Relaxed structures: InAlAsSb

The amount of Cd in InAlAsSb was varied, by putting it in place of one Al atom in cells of 32 and 16 atoms. In each cell the atoms and the lattice relaxed.

Cd substituting for Al in InAlAsSb (Pmm2), 12.5% Cd, relaxed in PBE (VASP):
{"group": "Fmm2", "cell": {"a": 17.456, "b": 17.628, "c": 12.466}, "sites": [["Al", "4a", 0, 0, 0.5085], ["Al", "8b", 0.25, 0.25, 0.0085], ["Al", "8c", 0, 0.248, 0.5066], ["Al", "8d", 0.2466, 0, 0.5116], ["As", "8d", 0.1226, 0, 0.617], ["As", "8d", 0.133, 0, 0.1198], ["As", "16e", 0.1252, 0.2493, 0.1142], ["Cd", "4a", 0, 0, 0.0102], ["In", "16e", 0.1247, 0.1264, 0.74], ["In", "16e", 0.1274, 0.1247, 0.2411], ["Sb", "8c", 0, 0.1234, 0.3823], ["Sb", "8c", 0, 0.1297, 0.881], ["Sb", "16e", 0.2489, 0.1248, 0.8867]]}

Cd substituting for Al in InAlAsSb (Pmm2), 25% Cd, relaxed in PBE (VASP):
16
Lattice="8.7915 0 0 -4.3957 4.414 -6.2477 4.3957 4.414 6.2477" pbc="T T T"
In 2.219 2.198 -3.005
In 6.573 2.198 -3.005
In 2.219 6.63 -3.005
In 6.573 6.63 -3.005
As 2.204 4.414 -1.437
As 6.588 4.414 -1.437
Al 0 4.414 -0.101
Al 4.396 4.414 -0.084
Sb 4.396 2.195 1.458
Sb 8.791 2.252 1.47
Sb 4.396 6.633 1.458
Sb 8.791 6.576 1.47
As 6.693 4.414 4.76
As 10.89 4.414 4.76
Cd 4.396 4.414 6.083
Al 8.791 4.414 6.113
